Relaxed structures: SbTiNbO6

Biaxial strain was applied to SbTiNbO6 in the (001) plane. Positive strain is tensile. Indices refer to the conventional cell of the ordered crystal (P-1). The atoms and the rest of the lattice relaxed, so that the only stress is the imposed one.

SbTiNbO6 (P-1), -1% biaxial strain in the (001) plane, relaxed in r2SCAN (VASP):
{"group": "P-1", "cell": {"a": 4.8, "b": 5.456, "c": 8.686, "alpha": 91.3, "beta": 106.02, "gamma": 90.94}, "sites": [["Nb", "2i", 0.4103, 0.178, 0.346], ["O", "2i", 0.0925, 0.9261, 0.2757], ["O", "2i", 0.1772, 0.4345, 0.274], ["O", "2i", 0.2175, 0.6535, 0.5607], ["O", "2i", 0.3426, 0.1548, 0.5618], ["O", "2i", 0.352, 0.4182, 0.8622], ["O", "2i", 0.4869, 0.0835, 0.1352], ["Sb", "2i", 0.2956, 0.7435, 0.0017], ["Ti", "2i", 0.0737, 0.3275, 0.6518]]}

SbTiNbO6 (P-1), -1% biaxial strain in the (001) plane, relaxed in PBEsol (VASP):
{"group": "P-1", "cell": {"a": 4.777, "b": 5.45, "c": 8.63, "alpha": 91.44, "beta": 105.9, "gamma": 90.82}, "sites": [["Nb", "2i", 0.4122, 0.1771, 0.3459], ["O", "2i", 0.0979, 0.9204, 0.2725], ["O", "2i", 0.1695, 0.429, 0.27], ["O", "2i", 0.2206, 0.6508, 0.5589], ["O", "2i", 0.3379, 0.1513, 0.5609], ["O", "2i", 0.3524, 0.4193, 0.8615], ["O", "2i", 0.4906, 0.0821, 0.1363], ["Sb", "2i", 0.2894, 0.7434, 0.0026], ["Ti", "2i", 0.0735, 0.3282, 0.6532]]}

SbTiNbO6 (P-1), -0.5% biaxial strain in the (001) plane, relaxed in r2SCAN (VASP):
{"group": "P-1", "cell": {"a": 4.824, "b": 5.484, "c": 8.662, "alpha": 91.36, "beta": 106.14, "gamma": 90.94}, "sites": [["Nb", "2i", 0.4098, 0.1791, 0.3465], ["O", "2i", 0.094, 0.9251, 0.276], ["O", "2i", 0.1765, 0.4333, 0.2741], ["O", "2i", 0.219, 0.653, 0.5608], ["O", "2i", 0.3415, 0.1543, 0.562], ["O", "2i", 0.351, 0.4177, 0.8621], ["O", "2i", 0.4863, 0.084, 0.1353], ["Sb", "2i", 0.2978, 0.7436, 0.0018], ["Ti", "2i", 0.0721, 0.3263, 0.6517]]}

SbTiNbO6 (P-1), -0.5% biaxial strain in the (001) plane, relaxed in PBEsol (VASP):
{"group": "P-1", "cell": {"a": 4.801, "b": 5.477, "c": 8.606, "alpha": 91.5, "beta": 106.04, "gamma": 90.82}, "sites": [["Nb", "2i", 0.4116, 0.1782, 0.3464], ["O", "2i", 0.0991, 0.9197, 0.2727], ["O", "2i", 0.1689, 0.4281, 0.2703], ["O", "2i", 0.2221, 0.6504, 0.5591], ["O", "2i", 0.3369, 0.1508, 0.5612], ["O", "2i", 0.3514, 0.4188, 0.8614], ["O", "2i", 0.4897, 0.0826, 0.1365], ["Sb", "2i", 0.2917, 0.7435, 0.0026], ["Ti", "2i", 0.0718, 0.3269, 0.653]]}

SbTiNbO6 (P-1), +0.5% biaxial strain in the (001) plane, relaxed in r2SCAN (VASP):
{"group": "P-1", "cell": {"a": 4.872, "b": 5.539, "c": 8.615, "alpha": 91.46, "beta": 106.39, "gamma": 90.94}, "sites": [["Nb", "2i", 0.4088, 0.1815, 0.3476], ["O", "2i", 0.0964, 0.9238, 0.2763], ["O", "2i", 0.1755, 0.4316, 0.2746], ["O", "2i", 0.2219, 0.6525, 0.5611], ["O", "2i", 0.3394, 0.1535, 0.5624], ["O", "2i", 0.349, 0.4166, 0.8619], ["O", "2i", 0.4847, 0.0849, 0.1355], ["Sb", "2i", 0.3021, 0.7439, 0.0019], ["Ti", "2i", 0.0689, 0.3236, 0.6516]]}

SbTiNbO6 (P-1), +0.5% biaxial strain in the (001) plane, relaxed in PBEsol (VASP):
{"group": "P-1", "cell": {"a": 4.849, "b": 5.532, "c": 8.559, "alpha": 91.61, "beta": 106.31, "gamma": 90.82}, "sites": [["Nb", "2i", 0.4102, 0.1805, 0.3474], ["O", "2i", 0.101, 0.9189, 0.2731], ["O", "2i", 0.1683, 0.427, 0.271], ["O", "2i", 0.2249, 0.65, 0.5595], ["O", "2i", 0.3351, 0.1499, 0.5617], ["O", "2i", 0.3492, 0.4177, 0.8612], ["O", "2i", 0.4875, 0.0836, 0.1366], ["Sb", "2i", 0.2961, 0.7437, 0.0026], ["Ti", "2i", 0.0686, 0.324, 0.6528]]}

SbTiNbO6 (P-1), +1% biaxial strain in the (001) plane, relaxed in r2SCAN (VASP):
{"group": "P-1", "cell": {"a": 4.897, "b": 5.566, "c": 8.592, "alpha": 91.51, "beta": 106.53, "gamma": 90.94}, "sites": [["Nb", "2i", 0.4083, 0.1827, 0.3481], ["O", "2i", 0.0972, 0.9233, 0.2765], ["O", "2i", 0.1753, 0.431, 0.2748], ["O", "2i", 0.2232, 0.6524, 0.5612], ["O", "2i", 0.3385, 0.1533, 0.5626], ["O", "2i", 0.348, 0.4161, 0.8618], ["O", "2i", 0.4837, 0.0854, 0.1356], ["Sb", "2i", 0.3042, 0.744, 0.0019], ["Ti", "2i", 0.0673, 0.3222, 0.6515]]}

SbTiNbO6 (P-1), +1% biaxial strain in the (001) plane, relaxed in PBEsol (VASP):
{"group": "P-1", "cell": {"a": 4.873, "b": 5.56, "c": 8.535, "alpha": 91.65, "beta": 106.46, "gamma": 90.82}, "sites": [["Nb", "2i", 0.4095, 0.1818, 0.3479], ["O", "2i", 0.1016, 0.9188, 0.2733], ["O", "2i", 0.1682, 0.4266, 0.2713], ["O", "2i", 0.2262, 0.65, 0.5596], ["O", "2i", 0.3343, 0.1497, 0.562], ["O", "2i", 0.3481, 0.4171, 0.8611], ["O", "2i", 0.4863, 0.0842, 0.1366], ["Sb", "2i", 0.2984, 0.7439, 0.0025], ["Ti", "2i", 0.0669, 0.3225, 0.6527]]}

SbTiNbO6 (P-1), +1% biaxial strain in the (001) plane, other dimensions held, relaxed in r2SCAN (VASP):
{"group": "P-1", "cell": {"a": 4.897, "b": 5.566, "c": 8.646, "alpha": 91.44, "beta": 106.41, "gamma": 90.94}, "sites": [["Nb", "2i", 0.409, 0.1814, 0.3484], ["O", "2i", 0.0988, 0.9215, 0.2778], ["O", "2i", 0.1749, 0.429, 0.2761], ["O", "2i", 0.2234, 0.6525, 0.5607], ["O", "2i", 0.3378, 0.1534, 0.5618], ["O", "2i", 0.3482, 0.4163, 0.8617], ["O", "2i", 0.4841, 0.0852, 0.1359], ["Sb", "2i", 0.3055, 0.7439, 0.0018], ["Ti", "2i", 0.0676, 0.3234, 0.6511]]}

SbTiNbO6 (P-1), +1% biaxial strain in the (001) plane, other dimensions held, relaxed in PBEsol (VASP):
{"group": "P-1", "cell": {"a": 4.873, "b": 5.56, "c": 8.589, "alpha": 91.57, "beta": 106.33, "gamma": 90.82}, "sites": [["Nb", "2i", 0.4104, 0.1804, 0.3483], ["O", "2i", 0.1028, 0.9175, 0.275], ["O", "2i", 0.1687, 0.4252, 0.2731], ["O", "2i", 0.2259, 0.6506, 0.5594], ["O", "2i", 0.3343, 0.1503, 0.5615], ["O", "2i", 0.3479, 0.4173, 0.8611], ["O", "2i", 0.4862, 0.084, 0.1368], ["Sb", "2i", 0.2999, 0.7438, 0.0024], ["Ti", "2i", 0.0671, 0.3238, 0.6522]]}
